Relaxed structures: IrNiSi2

In IrNiSi2, every Ir atom was replaced by Ru or Pd. Each began in the structure of IrNiSi2, and the atoms and the lattice relaxed within its symmetry.

IrNiSi2 (Pmm2), relaxed in r2SCAN (our DFT code):
{"group": "Pmm2", "cell": {"a": 2.912, "b": 3.469, "c": 4.938}, "sites": [["Ir", "1d", 0.5, 0.5, 0.3468], ["Ni", "1a", 0, 0, 0.9999], ["Si", "1a", 0, 0, 0.5361], ["Si", "1d", 0.5, 0.5, 0.8481]]}

IrNiSi2 (Pmm2), relaxed in optB88-vdW (VASP):
{"group": "Pmm2", "cell": {"a": 2.977, "b": 3.503, "c": 4.983}, "sites": [["Ir", "1d", 0.5, 0.5, 0.3488], ["Ni", "1a", 0, 0, 0.997], ["Si", "1a", 0, 0, 0.5332], ["Si", "1d", 0.5, 0.5, 0.8519]]}

IrNiSi2 (Pmm2), relaxed in vdW-DF2 (VASP):
{"group": "Pmm2", "cell": {"a": 3.082, "b": 3.569, "c": 5.068}, "sites": [["Ir", "1d", 0.5, 0.5, 0.3529], ["Ni", "1a", 0, 0, 0.9918], ["Si", "1a", 0, 0, 0.5313], ["Si", "1d", 0.5, 0.5, 0.855]]}

IrNiSi2 (Pmm2), relaxed in r2SCAN+rVV10+SOC (our DFT code):
{"group": "Pmm2", "cell": {"a": 2.902, "b": 3.465, "c": 4.925}, "sites": [["Ir", "1d", 0.5, 0.5, 0.346], ["Ni", "1a", 0, 0, 0.0011], ["Si", "1a", 0, 0, 0.5361], ["Si", "1d", 0.5, 0.5, 0.8476]]}

IrNiSi2 (Pmm2), relaxed in HSEsol (our DFT code):
{"group": "Pmm2", "cell": {"a": 2.884, "b": 3.446, "c": 4.89}, "sites": [["Ir", "1d", 0.5, 0.5, 0.3455], ["Ni", "1a", 0, 0, 0.0016], ["Si", "1a", 0, 0, 0.5353], ["Si", "1d", 0.5, 0.5, 0.8485]]}

IrNiSi2 (Pmm2), relaxed in HSE06 (our DFT code):
{"group": "Pmm2", "cell": {"a": 2.907, "b": 3.465, "c": 4.916}, "sites": [["Ir", "1d", 0.5, 0.5, 0.3465], ["Ni", "1a", 0, 0, 0.0009], ["Si", "1a", 0, 0, 0.5351], ["Si", "1d", 0.5, 0.5, 0.8484]]}

IrNiSi2 (Pmm2), relaxed in BLYP (SIESTA):
{"group": "Pmm2", "cell": {"a": 3.047, "b": 3.545, "c": 5.038}, "sites": [["Ir", "1d", 0.5, 0.5, 0.3505], ["Ni", "1a", 0, 0, 0.995], ["Si", "1a", 0, 0, 0.5304], ["Si", "1d", 0.5, 0.5, 0.855]]}

RuNiSi2 (P4mm), relaxed in PBEsol (our DFT code):
{"group": "P4mm", "cell": {"a": 3.101, "c": 5.059}, "sites": [["Ni", "1a", 0, 0, 0.9978], ["Ru", "1b", 0.5, 0.5, 0.3452], ["Si", "1a", 0, 0, 0.5451], ["Si", "1b", 0.5, 0.5, 0.8428]]}

RuNiSi2 (P4mm), relaxed in optB88-vdW (VASP):
{"group": "P4mm", "cell": {"a": 3.158, "c": 5.091}, "sites": [["Ni", "1a", 0, 0, 0.9954], ["Ru", "1b", 0.5, 0.5, 0.3472], ["Si", "1a", 0, 0, 0.5425], ["Si", "1b", 0.5, 0.5, 0.8459]]}

RuNiSi2 (P4mm), relaxed in vdW-DF2 (VASP):
{"group": "P4mm", "cell": {"a": 3.237, "c": 5.167}, "sites": [["Ni", "1a", 0, 0, 0.9918], ["Ru", "1b", 0.5, 0.5, 0.3506], ["Si", "1a", 0, 0, 0.541], ["Si", "1b", 0.5, 0.5, 0.8475]]}

RuNiSi2 (P4mm), relaxed in HSEsol (our DFT code):
{"group": "P4mm", "cell": {"a": 3.068, "c": 5.05}, "sites": [["Ni", "1a", 0, 0, 0.9961], ["Ru", "1b", 0.5, 0.5, 0.3451], ["Si", "1a", 0, 0, 0.5453], ["Si", "1b", 0.5, 0.5, 0.8445]]}

RuNiSi2 (P4mm), relaxed in BLYP (SIESTA):
{"group": "P4mm", "cell": {"a": 3.22, "c": 5.148}, "sites": [["Ni", "1a", 0, 0, 0.9928], ["Ru", "1b", 0.5, 0.5, 0.3491], ["Si", "1a", 0, 0, 0.5404], ["Si", "1b", 0.5, 0.5, 0.8486]]}

PdNiSi2 (Pmm2), relaxed in optB88-vdW (VASP):
{"group": "Pmm2", "cell": {"a": 3.251, "b": 3.317, "c": 4.943}, "sites": [["Ni", "1a", 0, 0, 0.0066], ["Pd", "1d", 0.5, 0.5, 0.3407], ["Si", "1a", 0, 0, 0.5352], ["Si", "1d", 0.5, 0.5, 0.8485]]}

PdNiSi2 (Pmm2), relaxed in vdW-DF2 (VASP):
{"group": "Pmm2", "cell": {"a": 3.396, "b": 3.404, "c": 5.018}, "sites": [["Ni", "1a", 0, 0, 0.9984], ["Pd", "1d", 0.5, 0.5, 0.6545], ["Si", "1a", 0, 0, 0.4684], ["Si", "1d", 0.5, 0.5, 0.1478]]}

PdNiSi2 (Pmm2), relaxed in r2SCAN+rVV10+SOC (our DFT code):
{"group": "Pmm2", "cell": {"a": 3.182, "b": 3.268, "c": 4.884}, "sites": [["Ni", "1a", 0, 0, 0.0096], ["Pd", "1d", 0.5, 0.5, 0.3372], ["Si", "1a", 0, 0, 0.54], ["Si", "1d", 0.5, 0.5, 0.8441]]}

PdNiSi2 (Pmm2), relaxed in HSEsol (our DFT code):
{"group": "Pmm2", "cell": {"a": 3.149, "b": 3.235, "c": 4.881}, "sites": [["Ni", "1a", 0, 0, 0.9914], ["Pd", "1d", 0.5, 0.5, 0.6629], ["Si", "1a", 0, 0, 0.461], ["Si", "1d", 0.5, 0.5, 0.1539]]}

PdNiSi2 (Pmm2), relaxed in BLYP (SIESTA):
{"group": "Pmm2", "cell": {"a": 3.343, "b": 3.351, "c": 5.046}, "sites": [["Ni", "1a", 0, 0, 0.0001], ["Pd", "1d", 0.5, 0.5, 0.3444], ["Si", "1a", 0, 0, 0.5334], ["Si", "1d", 0.5, 0.5, 0.8529]]}
